Computed properties of NaBTiO4 (I-4)

The starting structure is a calculated one, made by putting other elements into a structure from the Materials Project or the Crystallography Open Database and relaxing it with the learned potential PET-OMat.

We optimised the atoms and lattice with plane-wave r2SCAN in our DFT code, keeping the symmetry. For comparison we relaxed it with the hybrid HSE06 (our DFT code), PBEsol (our DFT code) and the machine-learned potential MACE-MPA-0.

Computing times, on virtual CPUs of a shared Intel Xeon server
Method | k-points | One run
r2SCAN (our DFT code) | 7×7×7 | 86 s on 1 CPU
r2SCAN (VASP) | 7×7×7 | not given
PBEsol (our DFT code) | 7×7×7 | 52 s on 1 CPU
r2SCAN+D3(BJ)-ATM (our DFT code) | 7×7×7 | 52 s on 1 CPU
HSE06 (our DFT code) | 7×7×7 | 3.3 min on 2 CPUs
HISS (our DFT code) | 3×3×3 | 73 s on 1 CPU
MACE-MPA-0 | n/a | under 1 s on 1 CPU
PBEsol+DMFT (w2dynamics) | 8×8×8 | not given
One run is the wall time to compute the 7-atom cell from scratch, at fixed geometry with those k-points, plus any analysis of its bands, orbitals and charges, which differs between methods. Semilocal runs correct the energies, forces and stresses of HISS (our DFT code) for a coarse k-mesh, and a single run's time leaves them out. DMFT's k-points and times are for primitive cells, which can have fewer atoms, and one run covers its bands and all the iterations of its loop.

Tetragonal, I-4 (No. 82), with a = 4.922 Å, c = 7.281 Å
B 2c (0, 1/2, 1/4)
O 8g (0.216, 0.380, 0.136)
Na 2a (0, 0, 0)
Ti 2b (0, 0, 1/2)

Na has 4 O at 2.37 Å; Ti has 4 O at 1.81 Å; B has 4 O at 1.47 Å.

Property | r2SCAN | HSE06 | PBEsol | MACE-MPA-0
Band gap (eV) | 4.55 | 5.95 | 4.09 | n/a
Formation energy (eV/atom) | −2.777 | −2.698 | −2.636 | −2.736
Volume per atom (Å³) | 12.60 | 12.67 | 12.70 | 13.13
Bulk modulus (GPa) | n/a | n/a | 60 | 55
Shear modulus (GPa) | n/a | n/a | 34 | 34
Debye temperature from elasticity (K) | n/a | n/a | 498 | 501
Highest TO phonon at Γ (cm⁻¹) | n/a | n/a | 963 | 877

In r2SCAN the gap is indirect; the valence edge is mainly O p; the conduction edge is mainly Ti d. Dynamical mean-field theory (PBEsol+DMFT in w2dynamics; U = 4.6 eV and J = 0.57 eV on Ti d; a static U of 8 eV on O p) describes the paramagnet at 600 K. Such results depend on U and J, and a gap is typically 0.6 eV off. The paramagnet is an insulator, whose states are 3% Ti d just below the gap and 86% just above. It has a gap of about 5.5 eV and no large unscreened d moment.

At 0 K, PBEsol finds no imaginary vibration at the zone centre.